Relaxed structures: TiF3

In TiF3, every Ti atom was replaced by V, Mn or Ni. Each began in the structure of TiF3, and the atoms and the lattice relaxed within its symmetry.

TiF3 (Pm-3m), spin-polarized, relaxed in PBEsol+U (VASP):
{"group": "Pm-3m", "cell": {"a": 3.906}, "sites": [["F", "3d", 0, 0, 0.5], ["Ti", "1a", 0, 0, 0]]}

TiF3 (Pm-3m), spin-polarized, relaxed in MS1 (VASP):
{"group": "Pm-3m", "cell": {"a": 3.942}, "sites": [["F", "3d", 0, 0, 0.5], ["Ti", "1a", 0, 0, 0]]}

TiF3 (Pm-3m), spin-polarized, relaxed in optB88-vdW (SIESTA):
{"group": "Pm-3m", "cell": {"a": 3.918}, "sites": [["F", "3d", 0, 0, 0.5], ["Ti", "1a", 0, 0, 0]]}

VF3 (Pm-3m), spin-polarized, relaxed in MS1 (VASP):
{"group": "Pm-3m", "cell": {"a": 3.874}, "sites": [["F", "3d", 0, 0, 0.5], ["V", "1a", 0, 0, 0]]}

VF3 (Pm-3m), spin-polarized, relaxed in optB88-vdW (SIESTA):
{"group": "Pm-3m", "cell": {"a": 3.853}, "sites": [["F", "3d", 0, 0, 0.5], ["V", "1a", 0, 0, 0]]}

MnF3 (Pm-3m), spin-polarized, unstable to distortion according to a learned potential, relaxed in MS1 (VASP):
{"group": "Pm-3m", "cell": {"a": 3.832}, "sites": [["F", "3d", 0, 0, 0.5], ["Mn", "1a", 0, 0, 0]]}

MnF3 (Pm-3m), spin-polarized, unstable to distortion according to a learned potential, relaxed in optB88-vdW (SIESTA):
{"group": "Pm-3m", "cell": {"a": 3.832}, "sites": [["F", "3d", 0, 0, 0.5], ["Mn", "1a", 0, 0, 0]]}

NiF3 (Pm-3m), spin-polarized, unstable to distortion according to a learned potential, relaxed in r2SCAN (our DFT code):
{"group": "Pm-3m", "cell": {"a": 3.697}, "sites": [["F", "3d", 0, 0, 0.5], ["Ni", "1a", 0, 0, 0]]}

NiF3 (Pm-3m), spin-polarized, unstable to distortion according to a learned potential, relaxed in PBEsol+U (VASP):
{"group": "Pm-3m", "cell": {"a": 3.684}, "sites": [["F", "3d", 0, 0, 0.5], ["Ni", "1a", 0, 0, 0]]}

NiF3 (Pm-3m), spin-polarized, unstable to distortion according to a learned potential, relaxed in r2SCAN+rVV10 (our DFT code):
{"group": "Pm-3m", "cell": {"a": 3.687}, "sites": [["F", "3d", 0, 0, 0.5], ["Ni", "1a", 0, 0, 0]]}

NiF3 (Pm-3m), spin-polarized, unstable to distortion according to a learned potential, relaxed in MS1 (VASP):
{"group": "Pm-3m", "cell": {"a": 3.728}, "sites": [["F", "3d", 0, 0, 0.5], ["Ni", "1a", 0, 0, 0]]}

NiF3 (Pm-3m), spin-polarized, unstable to distortion according to a learned potential, relaxed in optB88-vdW (SIESTA):
{"group": "Pm-3m", "cell": {"a": 3.724}, "sites": [["F", "3d", 0, 0, 0.5], ["Ni", "1a", 0, 0, 0]]}

NiF3 (Pm-3m), held on the lattice of TiF3, spin-polarized, relaxed in r2SCAN (our DFT code):
{"group": "Pm-3m", "cell": {"a": 3.911}, "sites": [["F", "3d", 0, 0, 0.5], ["Ni", "1a", 0, 0, 0]]}

NiF3 (Pm-3m), held on the lattice of TiF3, spin-polarized, relaxed in r2SCAN+rVV10 (our DFT code):
{"group": "Pm-3m", "cell": {"a": 3.903}, "sites": [["F", "3d", 0, 0, 0.5], ["Ni", "1a", 0, 0, 0]]}

NiF3 (Pm-3m), held on the lattice of TiF3, spin-polarized, relaxed in MS1 (VASP):
{"group": "Pm-3m", "cell": {"a": 3.942}, "sites": [["F", "3d", 0, 0, 0.5], ["Ni", "1a", 0, 0, 0]]}

NiF3 (Pm-3m), held on the lattice of TiF3, spin-polarized, relaxed in optB88-vdW (SIESTA):
{"group": "Pm-3m", "cell": {"a": 3.918}, "sites": [["F", "3d", 0, 0, 0.5], ["Ni", "1a", 0, 0, 0]]}
